Orthorhombic YNiAl3 from first principles

The starting structure is Materials Project mp-4054.

Method
VASP relaxed the atoms and the lattice in PBE, with PBE PAW potentials (Al, Ni_pv, Y_sv), a 520 eV cutoff, Gaussian smearing of 0.1 eV and 3×7×3 k-points along the computed cell's own vectors. The spins are collinear and spin–orbit coupling is left out, so no moment has an orbital part. An atom's moment is the part within a sphere round it, so the atoms' moments needn't add up to the cell's.

Computing times, on virtual CPUs of a shared Intel Xeon server
Method | k-points | Work | Runs | Total CPU time
PBE (VASP) | 3×7×3 | 1 cell of 20 atoms, relaxed | 4 | 95 min
A total includes any relaxation, mostly from another method's geometry, and further runs for band edges, spin states, other properties or references, whose cells and meshes can differ.

The PBE formation energy is against the pure elements, each relaxed by the same method, and has no fitted corrections. In a test on known compounds, such values lay typically 0.05 eV per atom from measured enthalpies, and over 0.18 in one case of ten. It doesn't show whether the crystal is stable against other compounds.

Structure
The crystal is orthorhombic, Pnma (No. 62), with a = 8.162 Å, b = 4.039 Å, c = 10.651 Å. These and the sites are of the conventional cell, and the computed one has 20 atoms.

Element | Site | Position | Spin moment in PBE (μB)
Al | 4c | 0.0556, 1/4, 0.5830 | 0.00
Al | 4c | 0.3849, 1/4, 0.2865 | 0.00
Al | 4c | 0.1432, 3/4, 0.2221 | 0.00
Ni | 4c | 0.1054, 1/4, 0.3565 | 0.00
Y | 4c | 0.1853, 1/4, 0.0093 | 0.00

Results
Property | Method and value
Net spin moment of the 20-atom cell | PBE gives 0.00 μB
Formation energy | PBE gives −0.602 eV/atom
Volume | PBE gives 17.55 Å³ per atom

In PBE the state given has no atom with a moment of 0.1 μB or more, and no gap or one of under 0.1 eV. Its spins started with sizes of 1.5 μB on Ni. The crystal was first relaxed from a start with parallel spins, and two other patterns of signs were then tried at that geometry. Both ended with much the same moments as the first. An order that wasn't tried may lie lower. The relaxation kept the symmetry of the atoms and their starting spins. Any distortions of under 0.02 Å were then averaged out.

Experiment
The measured lattice constant b is 4.0426 Å (Pukas et al., 2010), while PBE gives 4.039 Å. The measured lattice constant a is 8.1532 Å (Pukas et al., 2010), while PBE gives 8.162 Å. The measured lattice constant c is 10.6349 Å (Pukas et al., 2010), while PBE gives 10.651 Å.